Relaxed structures: W2SSe3

One point defect at a time was put into W2SSe3: S vacancy; W vacancy (site 3 of 4). The perfect cell has 24 atoms. Its lattice was held, and the atoms relaxed.

A neutral S vacancy in W2SSe3 (Pmm2), 24-atom cell, relaxed in r2SCAN+D3(BJ):
23
Lattice="-3.2635 0 -5.6514 3.2635 0 -5.6514 0 -12.9489 0" pbc="T T T"
Se 0.026 -8.118 -10.372
Se -0.004 -4.814 -10.354
W 0 -0.005 -10.368
S -1.632 -7.994 -7.496
S 1.632 -8.029 -7.519
S -1.632 -4.939 -7.54
W -1.632 -0.006 -7.539
W 1.632 -0.002 -7.539
W 0.04 -6.474 -6.658
Se -0.001 -11.275 -6.6
Se 0.002 -1.683 -6.602
Se -0.026 -8.118 -4.721
Se 0.004 -4.814 -4.703
W 0 -0.005 -4.717
Se -1.632 -11.278 -3.772
Se 1.632 -11.279 -3.771
Se -1.632 -1.678 -3.769
Se 1.632 -1.68 -3.771
W -1.632 -6.473 -3.659
W 1.632 -6.47 -3.728
W -0.04 -6.474 -1.007
Se -0.002 -1.683 -0.95
Se 0.001 -11.275 -0.949

A neutral S vacancy in W2SSe3 (Pmm2), 24-atom cell, relaxed in rVV10:
23
Lattice="-3.3157 0 -5.7414 3.3157 0 -5.7414 0 -13.0483 0" pbc="T T T"
Se 0.025 -8.194 -10.538
Se -0.004 -4.83 -10.522
W 0 -0.007 -10.533
S -1.658 -4.962 -7.659
W -1.658 -0.008 -7.657
W 1.658 -0.004 -7.657
S -1.658 -8.063 -7.617
S 1.658 -8.106 -7.639
W 0.046 -6.52 -6.77
Se -0.001 -11.342 -6.705
Se 0.002 -1.72 -6.707
Se -0.025 -8.194 -4.797
Se 0.004 -4.83 -4.78
W 0 -0.007 -4.792
Se -1.658 -11.347 -3.831
Se 1.658 -11.347 -3.83
W 1.658 -6.515 -3.785
Se -1.658 -1.713 -3.828
Se 1.658 -1.715 -3.83
W -1.658 -6.518 -3.709
Se 0.001 -11.342 -0.964
W -0.046 -6.52 -1.029
Se -0.002 -1.72 -0.965

A neutral S vacancy in W2SSe3 (Pmm2), 24-atom cell, relaxed in r2SCAN+rVV10:
23
Lattice="-3.266 0 -5.655 3.266 0 -5.655 0 -13.0288 0" pbc="T T T"
Se 0.026 -8.16 -10.379
Se -0.004 -4.853 -10.36
W 0 -0.005 -10.375
S 1.633 -8.072 -7.524
S -1.633 -8.037 -7.5
S -1.633 -4.978 -7.545
W -1.633 -0.006 -7.544
W 1.633 -0.002 -7.544
W 0.04 -6.514 -6.662
Se -0.001 -11.353 -6.605
Se 0.002 -1.684 -6.606
Se -0.026 -8.16 -4.724
Se 0.004 -4.853 -4.705
W 0 -0.005 -4.72
Se -1.633 -11.357 -3.775
Se 1.633 -11.358 -3.774
Se -1.633 -1.68 -3.772
Se 1.633 -1.682 -3.774
W -1.633 -6.513 -3.662
W 1.633 -6.51 -3.73
W -0.04 -6.514 -1.007
Se -0.002 -1.684 -0.951
Se 0.001 -11.353 -0.95

A neutral W vacancy (site 3 of 4) in W2SSe3 (Pmm2), 24-atom cell, spin-polarized, relaxed in r2SCAN+D3(BJ):
{"group": "Amm2", "cell": {"a": 12.949, "b": 6.527, "c": 11.303}, "sites": [["S", "4c", 0.3808, 0, 0.9124], ["S", "4c", 0.3838, 0, 0.4192], ["Se", "4c", 0.1293, 0, 0.0824], ["Se", "4c", 0.1295, 0, 0.5825], ["Se", "8f", 0.1297, 0.2499, 0.3327], ["Se", "8f", 0.3741, 0.2451, 0.168], ["W", "2a", 0, 0, 0.4158], ["W", "2a", 0, 0, 0.9157], ["W", "2b", 0.5, 0, 0.5863], ["W", "4d", 0, 0.25, 0.6661], ["W", "4e", 0.5, 0.2421, 0.8371]]}

A neutral W vacancy (site 3 of 4) in W2SSe3 (Pmm2), 24-atom cell, spin-polarized, relaxed in rVV10 (doubtful):
{"group": "Amm2", "cell": {"a": 13.048, "b": 6.631, "c": 11.483}, "sites": [["S", "4c", 0.3804, 0, 0.9133], ["S", "4c", 0.3828, 0, 0.4187], ["Se", "4c", 0.1309, 0, 0.0822], ["Se", "4c", 0.131, 0, 0.5823], ["Se", "8f", 0.1313, 0.2499, 0.3326], ["Se", "8f", 0.3724, 0.2454, 0.1678], ["W", "2a", 0, 0, 0.4156], ["W", "2a", 0, 0, 0.9155], ["W", "2b", 0.5, 0, 0.5865], ["W", "4d", 0, 0.25, 0.166], ["W", "4e", 0.5, 0.2429, 0.8382]]}

A neutral W vacancy (site 3 of 4) in W2SSe3 (Pmm2), 24-atom cell, spin-polarized, relaxed in r2SCAN+rVV10:
{"group": "Amm2", "cell": {"a": 13.029, "b": 6.532, "c": 11.31}, "sites": [["S", "4c", 0.3815, 0, 0.9123], ["S", "4c", 0.3844, 0, 0.419], ["Se", "4c", 0.1287, 0, 0.0825], ["Se", "4c", 0.1288, 0, 0.5827], ["Se", "8f", 0.129, 0.2499, 0.3329], ["Se", "8f", 0.3747, 0.2452, 0.1679], ["W", "2a", 0, 0, 0.416], ["W", "2a", 0, 0, 0.9159], ["W", "2b", 0.5, 0, 0.5861], ["W", "4d", 0, 0.25, 0.6662], ["W", "4e", 0.5, 0.2421, 0.8369]]}
